Orthorhombic CsCaBr2I from first principles

This crystal was built from CsPbBr2I (Pmma; itself made from CsPbBr3 by substitution) by replacing Pb by Ca.

Structure relaxed by PBE in the program Quantum ESPRESSO. Also run on that structure: the hybrid HSE06@PBE (GPAW). Relaxed separately: the machine-learned potential PET-MAD-S 1.6.

Computing times, on virtual CPUs of a shared server
Method | k-points | One run
PBE (Quantum ESPRESSO) | 3×4×3 | 5.2 min on 4 CPUs
HSE06@PBE (GPAW) | 2×3×2 | not given
PET-MAD-S 1.6 | n/a | under 1 s on 1 CPU
One run is the wall time to compute the 10-atom cell from scratch, at fixed geometry with those k-points, plus any analysis of its bands, orbitals and charges, which differs between methods.

Spin-orbit coupling is left out of the properties listed below, though the crystal holds I. The formation energy's elemental references include the Br2 molecule and the I2 molecule.

{"space_group": "Pmma (No. 51)", "abc_angstrom": [8.492, 5.738, 8.525], "angles": [90, 90, 90], "sites": [["Br", "2e", 0.75, 0, 0.2211], ["Br", "2b", 0, 0.5, 0], ["I", "2d", 0, 0.5, 0.5], ["Cs", "2e", 0.25, 0, 0.2393], ["Ca", "2f", 0.75, 0.5, 0.2294]]}

Ca has 4 Br at 2.87 to 2.89 and 2 I at 3.13 Å.

Band gap (eV): PBE gives 3.83, HSE06@PBE gives 4.74
Formation energy (eV/atom): PBE gives −1.971, PET-MAD-S 1.6 gives −2.239
Volume per atom (Å³): PBE gives 41.54, PET-MAD-S 1.6 gives 40.32
Bulk modulus (GPa): PET-MAD-S 1.6 gives 18

In PBE the gap is direct; the valence edge is mainly I p; the conduction edge is mainly Br s and I s. Local-orbital PBEsol+D3 in the program SIESTA disagrees on the volume per atom, giving 37.02 Å³.

At 0 K, PET-MAD-S 1.6 finds a vibration that is very soft or unstable.